Relaxed structures: SnNb2O6

A uniaxial stress strained SnNb2O6 along [100]. Positive strain is tensile. The atoms and the rest of the lattice relaxed, so that the only stress is the imposed one.

SnNb2O6 (C2/c), -3.6% uniaxial strain along [100], relaxed in r2SCAN+D3(BJ):
{"group": "C2/c", "cell": {"a": 16.478, "b": 4.945, "c": 5.583, "beta": 90.23}, "sites": [["Nb", "8f", 0.1692, 0.2442, 0.6869], ["O", "8f", 0.0712, 0.0846, 0.5935], ["O", "8f", 0.1405, 0.4523, 0.9443], ["O", "8f", 0.2183, 0.0648, 0.3518], ["Sn", "4e", 0, 0.2327, 0.25]]}
